Relaxed structures: Ge2Sn2TeSSe2

Hydrostatic pressure was applied to Ge2Sn2TeSSe2. The atoms and the lattice relaxed at each pressure.

Ge2Sn2TeSSe2 (Cm), relaxed in r2SCAN+rVV10 (VASP):
{"group": "Cm", "cell": {"a": 14.438, "b": 4.056, "c": 8.809, "beta": 125.54}, "sites": [["Ge", "2a", 0.1414, 0, 0.4822], ["Ge", "2a", 0.3647, 0.5, 0.9541], ["S", "2a", 0.1583, 0.5, 0.3268], ["Se", "2a", 0.3517, 0, 0.2366], ["Se", "2a", 0.3518, 0, 0.751], ["Sn", "2a", 0.1213, 0, 0.0036], ["Sn", "2a", 0.3774, 0.5, 0.4727], ["Te", "2a", 0.1335, 0.5, 0.773]]}

Ge2Sn2TeSSe2 (Cm), at 0.5 GPa, relaxed in r2SCAN+rVV10 (VASP) (doubtful: two programs disagree under rev-vdW-DF2):
{"group": "Cm", "cell": {"a": 14.315, "b": 4.056, "c": 8.707, "beta": 125.64}, "sites": [["Ge", "2a", 0.1394, 0, 0.4807], ["Ge", "2a", 0.367, 0.5, 0.9581], ["S", "2a", 0.1562, 0.5, 0.3226], ["Se", "2a", 0.3523, 0, 0.7511], ["Se", "2a", 0.353, 0, 0.2366], ["Sn", "2a", 0.1204, 0, 0.0042], ["Sn", "2a", 0.378, 0.5, 0.475], ["Te", "2a", 0.1336, 0.5, 0.7718]]}

Ge2Sn2TeSSe2 (Cm), at 0.5 GPa, relaxed in rev-vdW-DF2 (Quantum ESPRESSO) (doubtful: two programs disagree under rev-vdW-DF2):
{"group": "Cm", "cell": {"a": 14.208, "b": 4.104, "c": 8.554, "beta": 124.98}, "sites": [["Ge", "2a", 0.1355, 0, 0.0373], ["Ge", "2a", 0.3591, 0.5, 0.5128], ["S", "2a", 0.3478, 0, 0.6874], ["Se", "2a", 0.1428, 0.5, 0.7691], ["Se", "2a", 0.1435, 0.5, 0.2489], ["Sn", "2a", 0.1223, 0, 0.5229], ["Sn", "2a", 0.378, 0.5, 0.9851], ["Te", "2a", 0.371, 0, 0.2365]]}

Ge2Sn2TeSSe2 (Cm), at 1 GPa, relaxed in r2SCAN+rVV10 (VASP):
{"group": "Cm", "cell": {"a": 14.212, "b": 4.056, "c": 8.613, "beta": 125.69}, "sites": [["Ge", "2a", 0.1314, 0, 0.0384], ["Ge", "2a", 0.362, 0.5, 0.5203], ["S", "2a", 0.3454, 0, 0.6811], ["Se", "2a", 0.146, 0.5, 0.7637], ["Se", "2a", 0.1472, 0.5, 0.2488], ["Sn", "2a", 0.1215, 0, 0.5231], ["Sn", "2a", 0.3802, 0.5, 0.9951], ["Te", "2a", 0.3664, 0, 0.2296]]}

Ge2Sn2TeSSe2 (Cm), at 1 GPa, relaxed in rev-vdW-DF2 (Quantum ESPRESSO):
{"group": "Cm", "cell": {"a": 14.131, "b": 4.098, "c": 8.487, "beta": 125.24}, "sites": [["Ge", "2a", 0.1391, 0, 0.4859], ["Ge", "2a", 0.3668, 0.5, 0.967], ["S", "2a", 0.1504, 0.5, 0.3087], ["Se", "2a", 0.3569, 0, 0.7513], ["Se", "2a", 0.3581, 0, 0.2312], ["Sn", "2a", 0.1211, 0, 0.0145], ["Sn", "2a", 0.378, 0.5, 0.4794], ["Te", "2a", 0.1296, 0.5, 0.7621]]}

Ge2Sn2TeSSe2 (Cm), at 2 GPa, relaxed in r2SCAN+rVV10 (VASP):
{"group": "Cm", "cell": {"a": 14.094, "b": 4.04, "c": 8.631, "beta": 127.16}, "sites": [["Ge", "2a", 0.12, 0, 0.9637], ["Ge", "2a", 0.3703, 0.5, 0.4903], ["S", "2a", 0.3514, 0, 0.7421], ["Se", "2a", 0.1428, 0.5, 0.799], ["Se", "2a", 0.1481, 0.5, 0.2926], ["Sn", "2a", 0.1219, 0, 0.4829], ["Sn", "2a", 0.3879, 0.5, 0.9688], ["Te", "2a", 0.3575, 0, 0.2607]]}

Ge2Sn2TeSSe2 (Cm), at 2 GPa, relaxed in rev-vdW-DF2 (Quantum ESPRESSO):
{"group": "Cm", "cell": {"a": 14.109, "b": 4.077, "c": 8.516, "beta": 127.11}, "sites": [["Ge", "2a", 0.1303, 0, 0.7589], ["Ge", "2a", 0.3779, 0.5, 0.7276], ["S", "2a", 0.145, 0.5, 0.03], ["Se", "2a", 0.3552, 0, 0.9897], ["Se", "2a", 0.3607, 0, 0.513], ["Sn", "2a", 0.1158, 0, 0.2024], ["Sn", "2a", 0.3776, 0.5, 0.2385], ["Te", "2a", 0.1374, 0.5, 0.5397]]}
